Tetragonal MoGeO4 from first principles

This crystal was modelled from HfTiO4 (I-4m2; itself made from TiO2 by substitution) by replacing Ti by Si, then replacing Si by Ge, then replacing Hf by Mo.

How was it computed?
We optimised the atoms and lattice with plane-wave LDA in Quantum ESPRESSO, keeping the symmetry. For comparison we relaxed it with the machine-learned potential PET-OMAD-S.

Computing times, on virtual CPUs of a shared server
Method | k-points | One run
LDA (Quantum ESPRESSO) | 10×10×10 | 2.8 min on 1 CPU
r2SCAN (VASP) | 10×10×10 | not given
PET-OMAD-S | n/a | under 1 s on 1 CPU
One run is the wall time to compute the 6-atom cell from scratch, at fixed geometry with those k-points, plus any analysis of its bands, orbitals and charges, which differs between methods.

Where are the atoms?
The crystal is tetragonal (I-4m2). Its primitive cell in fractional coordinates:
a, b, c = 3.75, 3.75, 5.559 Å; α, β, γ = 109.71°, 70.29°, 90°
O 0.9561 0.5439 0.0879
O 0.1944 0.8056 0.6111
O 0.5439 0.9561 0.9121
O 0.8056 0.1944 0.3889
Ge 0 0 0
Mo 0.75 0.75 0.5

Ge has 6 O at 1.90 to 1.92 Å; Mo has 6 O at 1.95 to 2.01 Å.

What is known of its stability?
At 0 K, PET-OMAD-S finds no imaginary vibration in a supercell of 48 atoms.

What does the calculation predict?
Method | Formation energy (eV/atom) | Volume per atom (Å³) | Bulk modulus (GPa)
LDA | −1.948 | 11.45 | n/a
PET-OMAD-S | n/a | 11.76 | 158

It has no band gap in LDA.